Cs2Sc2As2O (I4/mmm)

This crystal was derived from K2Sc2As2O (I4/mmm) by replacing K by Cs.

VASP relaxed the cell in r2SCAN+rVV10, with PBE PAW potentials (O, Sc_sv, As, Cs_sv), a 520 eV cutoff, Gaussian smearing of 0.1 eV. That geometry also served for the hybrid HSE06 (VASP). A copy was also relaxed with rev-vdW-DF2 (VASP).

Computing times, on virtual CPUs of a shared AMD EPYC server
Method | k-points | One run
r2SCAN+rVV10 (VASP) | 8×8×8 | 4.4 min on 6 CPUs
rev-vdW-DF2 (VASP) | 8×8×8 | 3.6 min on 2 CPUs
SCAN+rVV10 (VASP) | 8×8×8 | 7.8 min on 2 CPUs
HSE06 (VASP) | 8×8×8 | 49 min on 16 CPUs
One run is the wall time to compute the 7-atom cell from scratch, at fixed geometry with those k-points, plus any analysis of its bands, orbitals and charges, which differs between methods. HSE06 (VASP) takes its exact exchange from every second k-point along each axis.

The crystal is tetragonal, I4/mmm (No. 139), with a = 4.381 Å, c = 19.135 Å. Its sites are O 2a (0, 0, 0); Cs 4e (0, 0, 0.1806); Sc 4c (0, 1/2, 0); As 4e (0, 0, 0.4068).

Band gap (eV): r2SCAN+rVV10 gives 0.18, HSE06 gives 0.70, rev-vdW-DF2 gives 0.00
Formation energy (eV/atom): r2SCAN+rVV10 gives −1.735, rev-vdW-DF2 gives −1.576
Volume per atom (Å³): r2SCAN+rVV10 gives 26.24, rev-vdW-DF2 gives 26.23